Relaxed structures: ZrSeTe

Sheets with different numbers of (0001) layers were taken from layered ZrSeTe, stacked as in the bulk. Indices refer to the conventional cell of the ordered crystal (P-3m1). Each sheet stands free in vacuum, and its atoms and in-plane lattice relaxed.

ZrSeTe (P-3m1), relaxed in PBE+D3(BJ) (GPAW):
{"group": "P-3m1", "cell": {"a": 3.8, "c": 12.596}, "sites": [["Se", "2d", "1/3", "2/3", 0.1121], ["Te", "2d", "1/3", "2/3", 0.617], ["Zr", "2c", 0, 0, 0.2329]]}

A sheet of ZrSeTe (P-3m1), 1 layer, relaxed in PBE+D3(BJ) (GPAW):
3
Lattice="3.8203 0 0 -1.9102 3.3085 0 0 0 16.4155" pbc="T T F"
Se 0 2.206 6.509
Zr 0 0 8.013
Te 1.91 1.103 9.914

A sheet of ZrSeTe (P-3m1), 2 layers, relaxed in PBE+D3(BJ) (GPAW):
6
Lattice="3.8131 0 0 -1.9065 3.3022 0 0 0 22.805" pbc="T T F"
Se 0 2.201 6.492
Zr 0 0 8.009
Te 1.907 1.101 9.901
Te 0 2.201 12.904
Zr 0 0 14.796
Se 1.907 1.101 16.313

A sheet of ZrSeTe (P-3m1), 3 layers, relaxed in PBE+D3(BJ) (GPAW):
9
Lattice="3.8033 0 0 -1.9016 3.2937 0 0 0 29.0596" pbc="T T F"
Se 0 2.196 6.479
Zr 0 0 8.002
Te 1.902 1.098 9.898
Te 0 2.196 12.891
Zr 0 0 14.785
Se 1.902 1.098 16.305
Se 0 2.196 19.164
Zr 0 0 20.674
Te 1.902 1.098 22.584
